Relaxed structures: TiGeSi

Films of TiGeSi with (001) faces were cut to different thicknesses. Each has the bulk's composition, and bare surfaces. Indices refer to the conventional cell of the ordered crystal (P2/c). The in-plane lattice was held at the bulk's, and all atoms relaxed.

TiGeSi (P2/c), relaxed in PBE (GPAW):
{"group": "P2/c", "cell": {"a": 6.075, "b": 4.935, "c": 6.071, "beta": 91.54}, "sites": [["Ge", "4g", 0.1713, 0.3716, 0.4163], ["Si", "4g", 0.3414, 0.1206, 0.0856], ["Ti", "2e", 0, 0.1217, 0.75], ["Ti", "2f", 0.5, 0.3713, 0.75]]}

The (001) surface of TiGeSi (P2/c), 6.1 Å film, relaxed in PBE (GPAW):
12
Lattice="6.0754 0 0 0 4.9352 0 0 0 18.0489" pbc="T T F"
Ge 1.234 1.603 6.384
Si 3.772 0.54 6.723
Ti 3.074 3.05 7.616
Ti 0.116 4.314 7.57
Ge 5.249 1.853 8.341
Si 2.132 0.595 8.55
Si 4.265 4.34 9.499
Ge 1.147 3.083 9.708
Ti 3.322 1.886 10.433
Ti 0.205 0.621 10.479
Si 2.624 4.395 11.326
Ge 5.162 3.332 11.665

The (001) surface of TiGeSi (P2/c), 9.1 Å film, relaxed in PBE (GPAW):
18
Lattice="6.0754 0 0 0 4.9352 0 0 0 21.082" pbc="T T F"
Ge 1.222 1.646 6.397
Si 3.746 0.592 6.656
Ti 0.124 4.353 7.526
Ti 3.135 3.115 7.557
Ge 5.223 1.862 8.376
Si 2.18 0.621 8.551
Ge 1.214 3.12 9.524
Si 4.216 4.385 9.517
Ti 0.201 0.647 10.541
Ti 3.238 1.869 10.541
Ge 5.263 3.12 11.558
Si 2.261 4.385 11.565
Si 4.297 0.621 12.531
Ge 1.253 1.862 12.706
Ti 3.342 3.115 13.525
Ti 0.277 4.353 13.556
Si 2.731 0.592 14.426
Ge 5.254 1.646 14.685

The (001) surface of TiGeSi (P2/c), 12.1 Å film, relaxed in PBE (GPAW):
24
Lattice="6.0754 0 0 0 4.9352 0 0 0 24.115" pbc="T T F"
Ge 1.243 1.604 6.385
Si 3.77 0.562 6.647
Ti 3.14 3.084 7.548
Ti 0.111 4.324 7.529
Ge 5.212 1.827 8.378
Si 2.176 0.59 8.537
Ge 1.218 3.089 9.512
Si 4.19 4.355 9.522
Ti 0.191 0.609 10.523
Ti 3.254 1.835 10.536
Ge 5.263 3.108 11.551
Si 2.281 4.337 11.552
Si 4.276 0.598 12.563
Ge 1.294 1.827 12.564
Ti 3.303 3.1 13.579
Ti 0.291 4.326 13.592
Si 2.367 0.581 14.593
Ge 5.339 1.846 14.603
Si 4.381 4.345 15.578
Ge 1.345 3.108 15.737
Ti 0.371 0.611 16.586
Ti 3.417 1.851 16.567
Si 2.787 4.373 17.468
Ge 5.314 3.331 17.73
